Relaxed structures: Zr3SSe3Te2

In Zr3SSe3Te2, one Te atom in 8 (site 1 of 2) was replaced by P, As or Sb. All runs used one cell of 36 atoms, in which the atoms and the lattice relaxed.

Zr3SSe3Te2 (P3m1), relaxed in HSE06+D3(BJ):
{"group": "P3m1", "cell": {"a": 3.751, "c": 18.292}, "sites": [["S", "1c", "2/3", "1/3", 0.2534], ["Se", "1b", "1/3", "2/3", 0.4148], ["Se", "1b", "1/3", "2/3", 0.758], ["Se", "1c", "2/3", "1/3", 0.9101], ["Te", "1b", "1/3", "2/3", 0.096], ["Te", "1c", "2/3", "1/3", 0.5721], ["Zr", "1a", 0, 0, 0.3278], ["Zr", "1a", 0, 0, 0.6749], ["Zr", "1a", 0, 0, 0.9931]]}

P substituting for Te (site 1 of 2) in Zr3SSe3Te2 (P3m1), 1 in 8, relaxed in r2SCAN+D3(BJ):
{"group": "P3m1", "cell": {"a": 7.612, "c": 18.997}, "sites": [["P", "1a", 0, 0, 0.4031], ["S", "1a", 0, 0, 0.7433], ["S", "3d", 0.0011, 0.5005, 0.7426], ["Se", "1a", 0, 0, 0.0874], ["Se", "1c", "2/3", "1/3", 0.2487], ["Se", "1c", "2/3", "1/3", 0.5888], ["Se", "3d", 0.1658, 0.3316, 0.588], ["Se", "3d", 0.1694, 0.3388, 0.2449], ["Se", "3d", 0.5002, 0.0004, 0.0875], ["Te", "1c", "2/3", "1/3", 0.9085], ["Te", "3d", 0.0001, 0.5001, 0.4261], ["Te", "3d", 0.1668, 0.3335, 0.9086], ["Zr", "1b", "1/3", "2/3", 0.0088], ["Zr", "1b", "1/3", "2/3", 0.325], ["Zr", "1b", "1/3", "2/3", 0.6704], ["Zr", "3d", 0.3198, 0.1599, 0.3275], ["Zr", "3d", 0.3332, 0.1666, 0.6717], ["Zr", "3d", 0.3334, 0.1667, 0.0085]]}

P substituting for Te (site 1 of 2) in Zr3SSe3Te2 (P3m1), 1 in 8, relaxed in rVV10:
{"group": "P3m1", "cell": {"a": 7.678, "c": 19.043}, "sites": [["P", "1a", 0, 0, 0.4041], ["S", "1a", 0, 0, 0.7444], ["S", "3d", 0.0013, 0.5006, 0.7436], ["Se", "1a", 0, 0, 0.0887], ["Se", "1c", "2/3", "1/3", 0.2476], ["Se", "1c", "2/3", "1/3", 0.5875], ["Se", "3d", 0.1656, 0.3313, 0.5865], ["Se", "3d", 0.1693, 0.3387, 0.2436], ["Se", "3d", 0.5003, 0.0006, 0.0889], ["Te", "1c", "2/3", "1/3", 0.9066], ["Te", "3d", 0.0001, 0.5001, 0.4278], ["Te", "3d", 0.1668, 0.3336, 0.9067], ["Zr", "1b", "1/3", "2/3", 0.0089], ["Zr", "1b", "1/3", "2/3", 0.325], ["Zr", "1b", "1/3", "2/3", 0.6707], ["Zr", "3d", 0.3193, 0.1597, 0.3279], ["Zr", "3d", 0.3332, 0.1666, 0.6722], ["Zr", "3d", 0.3333, 0.1667, 0.0084]]}

P substituting for Te (site 1 of 2) in Zr3SSe3Te2 (P3m1), 1 in 8, relaxed in HSE06+D3(BJ):
{"group": "P3m1", "cell": {"a": 7.463, "c": 18.254}, "sites": [["P", "1a", 0, 0, 0.4091], ["S", "1a", 0, 0, 0.7471], ["S", "3d", 0.002, 0.501, 0.746], ["Se", "1a", 0, 0, 0.0912], ["Se", "1c", "2/3", "1/3", 0.2456], ["Se", "1c", "2/3", "1/3", 0.5846], ["Se", "3d", 0.1651, 0.3301, 0.5832], ["Se", "3d", 0.169, 0.338, 0.2417], ["Se", "3d", 0.5004, 0.0007, 0.0913], ["Te", "1c", "2/3", "1/3", 0.9038], ["Te", "3d", 0.0002, 0.5001, 0.4308], ["Te", "3d", 0.1669, 0.3337, 0.9039], ["Zr", "1b", "1/3", "2/3", 0.0084], ["Zr", "1b", "1/3", "2/3", 0.3259], ["Zr", "1b", "1/3", "2/3", 0.6692], ["Zr", "3d", 0.3203, 0.1601, 0.3287], ["Zr", "3d", 0.3331, 0.1665, 0.6714], ["Zr", "3d", 0.3334, 0.1667, 0.0079]]}

As substituting for Te (site 1 of 2) in Zr3SSe3Te2 (P3m1), 1 in 8, relaxed in r2SCAN+D3(BJ):
{"group": "P3m1", "cell": {"a": 7.619, "c": 18.987}, "sites": [["As", "1a", 0, 0, 0.4112], ["S", "1a", 0, 0, 0.743], ["S", "3d", 0.001, 0.5005, 0.7424], ["Se", "1a", 0, 0, 0.0871], ["Se", "1c", "2/3", "1/3", 0.2481], ["Se", "1c", "2/3", "1/3", 0.5887], ["Se", "3d", 0.1658, 0.3316, 0.5879], ["Se", "3d", 0.1687, 0.3373, 0.2451], ["Se", "3d", 0.5001, 0.0003, 0.0871], ["Te", "1c", "2/3", "1/3", 0.9084], ["Te", "3d", 0.0004, 0.5002, 0.4257], ["Te", "3d", 0.1667, 0.3335, 0.9085], ["Zr", "1b", "1/3", "2/3", 0.0084], ["Zr", "1b", "1/3", "2/3", 0.325], ["Zr", "1b", "1/3", "2/3", 0.6703], ["Zr", "3d", 0.3236, 0.1618, 0.3268], ["Zr", "3d", 0.3332, 0.1666, 0.6716], ["Zr", "3d", 0.3334, 0.1667, 0.0082]]}

As substituting for Te (site 1 of 2) in Zr3SSe3Te2 (P3m1), 1 in 8, relaxed in rVV10:
{"group": "P3m1", "cell": {"a": 7.684, "c": 19.034}, "sites": [["As", "1a", 0, 0, 0.4135], ["S", "1a", 0, 0, 0.7441], ["S", "3d", 0.0012, 0.5006, 0.7434], ["Se", "1a", 0, 0, 0.0884], ["Se", "1c", "2/3", "1/3", 0.2469], ["Se", "1c", "2/3", "1/3", 0.5873], ["Se", "3d", 0.1656, 0.3312, 0.5864], ["Se", "3d", 0.1685, 0.3371, 0.2439], ["Se", "3d", 0.5002, 0.0004, 0.0885], ["Te", "1c", "2/3", "1/3", 0.9064], ["Te", "3d", 0.0004, 0.5002, 0.4274], ["Te", "3d", 0.1668, 0.3335, 0.9065], ["Zr", "1b", "1/3", "2/3", 0.0084], ["Zr", "1b", "1/3", "2/3", 0.325], ["Zr", "1b", "1/3", "2/3", 0.6704], ["Zr", "3d", 0.3236, 0.1618, 0.3271], ["Zr", "3d", 0.3333, 0.1666, 0.6721], ["Zr", "3d", 0.3333, 0.1667, 0.008]]}

As substituting for Te (site 1 of 2) in Zr3SSe3Te2 (P3m1), 1 in 8, relaxed in HSE06+D3(BJ):
{"group": "P3m1", "cell": {"a": 7.469, "c": 18.243}, "sites": [["As", "1a", 0, 0, 0.4176], ["S", "1a", 0, 0, 0.7468], ["S", "3d", 0.0019, 0.5009, 0.7459], ["Se", "1a", 0, 0, 0.0909], ["Se", "1c", "2/3", "1/3", 0.2449], ["Se", "1c", "2/3", "1/3", 0.5844], ["Se", "3d", 0.1651, 0.3302, 0.5832], ["Se", "3d", 0.1684, 0.3367, 0.2419], ["Se", "3d", 0.5002, 0.0005, 0.0909], ["Te", "1c", "2/3", "1/3", 0.9036], ["Te", "3d", 0.0005, 0.5002, 0.4304], ["Te", "3d", 0.1668, 0.3336, 0.9037], ["Zr", "1b", "1/3", "2/3", 0.0079], ["Zr", "1b", "1/3", "2/3", 0.3259], ["Zr", "1b", "1/3", "2/3", 0.6692], ["Zr", "3d", 0.324, 0.162, 0.328], ["Zr", "3d", 0.3332, 0.1666, 0.6713], ["Zr", "3d", 0.3334, 0.1667, 0.0075]]}

Sb substituting for Te (site 1 of 2) in Zr3SSe3Te2 (P3m1), 1 in 8, relaxed in r2SCAN+D3(BJ):
{"group": "P3m1", "cell": {"a": 7.622, "c": 19.09}, "sites": [["S", "1a", 0, 0, 0.7433], ["S", "3d", 0.0005, 0.5003, 0.7431], ["Sb", "1a", 0, 0, 0.4274], ["Se", "1a", 0, 0, 0.0861], ["Se", "1c", "2/3", "1/3", 0.2451], ["Se", "1c", "2/3", "1/3", 0.5897], ["Se", "3d", 0, 0.5, 0.0861], ["Se", "3d", 0.166, 0.3321, 0.5895], ["Se", "3d", 0.1675, 0.3349, 0.2448], ["Te", "1c", "2/3", "1/3", 0.9084], ["Te", "3d", 0.0007, 0.5003, 0.4237], ["Te", "3d", 0.1667, 0.3333, 0.9083], ["Zr", "1b", "1/3", "2/3", 0.0074], ["Zr", "1b", "1/3", "2/3", 0.3242], ["Zr", "1b", "1/3", "2/3", 0.6715], ["Zr", "3d", 0.3315, 0.1658, 0.3235], ["Zr", "3d", 0.3333, 0.1667, 0.0074], ["Zr", "3d", 0.3335, 0.1667, 0.6727]]}

Sb substituting for Te (site 1 of 2) in Zr3SSe3Te2 (P3m1), 1 in 8, relaxed in rVV10:
{"group": "P3m1", "cell": {"a": 7.679, "c": 19.148}, "sites": [["S", "1a", 0, 0, 0.7446], ["S", "3d", 0.0006, 0.5003, 0.7445], ["Sb", "1a", 0, 0, 0.4299], ["Se", "1a", 0, 0, 0.0874], ["Se", "1c", "2/3", "1/3", 0.2433], ["Se", "1c", "2/3", "1/3", 0.5884], ["Se", "3d", 0, 0.5, 0.0874], ["Se", "3d", 0.166, 0.332, 0.5881], ["Se", "3d", 0.1673, 0.3347, 0.2433], ["Te", "1c", "2/3", "1/3", 0.9064], ["Te", "3d", 0.0005, 0.5002, 0.4254], ["Te", "3d", 0.1667, 0.3333, 0.9063], ["Zr", "1b", "1/3", "2/3", 0.0072], ["Zr", "1b", "1/3", "2/3", 0.324], ["Zr", "1b", "1/3", "2/3", 0.6721], ["Zr", "3d", 0.332, 0.166, 0.3233], ["Zr", "3d", 0.3333, 0.1667, 0.0071], ["Zr", "3d", 0.3335, 0.1668, 0.6733]]}

Sb substituting for Te (site 1 of 2) in Zr3SSe3Te2 (P3m1), 1 in 8, relaxed in HSE06+D3(BJ):
{"group": "P3m1", "cell": {"a": 7.472, "c": 18.324}, "sites": [["S", "1a", 0, 0, 0.7471], ["S", "3d", 0.0011, 0.5006, 0.7468], ["Sb", "1a", 0, 0, 0.4329], ["Se", "1a", 0, 0, 0.0899], ["Se", "1c", "2/3", "1/3", 0.2417], ["Se", "1c", "2/3", "1/3", 0.5853], ["Se", "3d", 0, 0.5, 0.0899], ["Se", "3d", 0.1655, 0.331, 0.5848], ["Se", "3d", 0.1674, 0.3348, 0.2414], ["Te", "1c", "2/3", "1/3", 0.9037], ["Te", "3d", 0.0006, 0.5003, 0.4287], ["Te", "3d", 0.1667, 0.3334, 0.9037], ["Zr", "1b", "1/3", "2/3", 0.0068], ["Zr", "1b", "1/3", "2/3", 0.3251], ["Zr", "1b", "1/3", "2/3", 0.6707], ["Zr", "3d", 0.332, 0.166, 0.3245], ["Zr", "3d", 0.3333, 0.1667, 0.0067], ["Zr", "3d", 0.3335, 0.1667, 0.6725]]}
